Relaxed structures: Re3S4Se2

In Re3S4Se2, every Re atom was replaced by Nb or Mo. Each began in the structure of Re3S4Se2, and the atoms and the lattice relaxed within its symmetry.

Re3S4Se2 (P3m1), unstable to distortion according to a learned potential, relaxed in r2SCAN+D3(BJ) (VASP):
{"group": "P3m1", "cell": {"a": 3.291, "c": 18.761}, "sites": [["Re", "1a", 0, 0, 0.3555], ["Re", "1a", 0, 0, 0.9972], ["Re", "1b", "1/3", "2/3", 0.6708], ["S", "1a", 0, 0, 0.5938], ["S", "1a", 0, 0, 0.7482], ["S", "1b", "1/3", "2/3", 0.2785], ["S", "1b", "1/3", "2/3", 0.4325], ["Se", "1b", "1/3", "2/3", 0.0843], ["Se", "1b", "1/3", "2/3", 0.9096]]}

Re3S4Se2 (P3m1), unstable to distortion according to a learned potential, relaxed in rev-vdW-DF2 (VASP):
{"group": "P3m1", "cell": {"a": 3.192, "c": 19.089}, "sites": [["Re", "1a", 0, 0, 0.3557], ["Re", "1a", 0, 0, 0.9992], ["Re", "1b", "1/3", "2/3", 0.6684], ["S", "1a", 0, 0, 0.5871], ["S", "1a", 0, 0, 0.7492], ["S", "1b", "1/3", "2/3", 0.2749], ["S", "1b", "1/3", "2/3", 0.4371], ["Se", "1b", "1/3", "2/3", 0.0914], ["Se", "1b", "1/3", "2/3", 0.9075]]}

Nb3S4Se2 (P3m1), unstable to distortion according to a learned potential, relaxed in rev-vdW-DF2 (VASP):
{"group": "P3m1", "cell": {"a": 3.362, "c": 19.02}, "sites": [["Nb", "1a", 0, 0, 0.0005], ["Nb", "1a", 0, 0, 0.3524], ["Nb", "1b", "1/3", "2/3", 0.6704], ["S", "1a", 0, 0, 0.589], ["S", "1a", 0, 0, 0.7523], ["S", "1b", "1/3", "2/3", 0.2708], ["S", "1b", "1/3", "2/3", 0.4341], ["Se", "1b", "1/3", "2/3", 0.0907], ["Se", "1b", "1/3", "2/3", 0.9102]]}

Mo3S4Se2 (P3m1), unstable to distortion according to a learned potential, relaxed in r2SCAN+D3(BJ) (VASP):
{"group": "P3m1", "cell": {"a": 3.211, "c": 19.404}, "sites": [["Mo", "1a", 0, 0, 0.3547], ["Mo", "1a", 0, 0, 0.9981], ["Mo", "1b", "1/3", "2/3", 0.6707], ["S", "1a", 0, 0, 0.5913], ["S", "1a", 0, 0, 0.7502], ["S", "1b", "1/3", "2/3", 0.2753], ["S", "1b", "1/3", "2/3", 0.4341], ["Se", "1b", "1/3", "2/3", 0.0852], ["Se", "1b", "1/3", "2/3", 0.911]]}

Mo3S4Se2 (P3m1), unstable to distortion according to a learned potential, relaxed in rev-vdW-DF2 (VASP):
{"group": "P3m1", "cell": {"a": 3.209, "c": 19.441}, "sites": [["Mo", "1a", 0, 0, 0.3552], ["Mo", "1a", 0, 0, 0.9976], ["Mo", "1b", "1/3", "2/3", 0.6706], ["S", "1a", 0, 0, 0.5907], ["S", "1a", 0, 0, 0.7507], ["S", "1b", "1/3", "2/3", 0.2753], ["S", "1b", "1/3", "2/3", 0.4352], ["Se", "1b", "1/3", "2/3", 0.0856], ["Se", "1b", "1/3", "2/3", 0.9096]]}

Nb3S4Se2 (P3m1), held on the lattice of Re3S4Se2, relaxed in r2SCAN+D3(BJ) (VASP):
{"group": "P3m1", "cell": {"a": 3.292, "c": 18.754}, "sites": [["Nb", "1a", 0, 0, 0.0013], ["Nb", "1a", 0, 0, 0.3517], ["Nb", "1b", "1/3", "2/3", 0.6703], ["S", "1a", 0, 0, 0.5875], ["S", "1a", 0, 0, 0.7537], ["S", "1b", "1/3", "2/3", 0.2688], ["S", "1b", "1/3", "2/3", 0.4349], ["Se", "1b", "1/3", "2/3", 0.0927], ["Se", "1b", "1/3", "2/3", 0.9096]]}

Nb3S4Se2 (P3m1), held on the lattice of Re3S4Se2, relaxed in rev-vdW-DF2 (VASP):
{"group": "P3m1", "cell": {"a": 3.194, "c": 19.073}, "sites": [["Nb", "1a", 0, 0, 0.0016], ["Nb", "1a", 0, 0, 0.3517], ["Nb", "1b", "1/3", "2/3", 0.67], ["S", "1a", 0, 0, 0.5857], ["S", "1a", 0, 0, 0.7546], ["S", "1b", "1/3", "2/3", 0.2676], ["S", "1b", "1/3", "2/3", 0.4364], ["Se", "1b", "1/3", "2/3", 0.0953], ["Se", "1b", "1/3", "2/3", 0.9075]]}
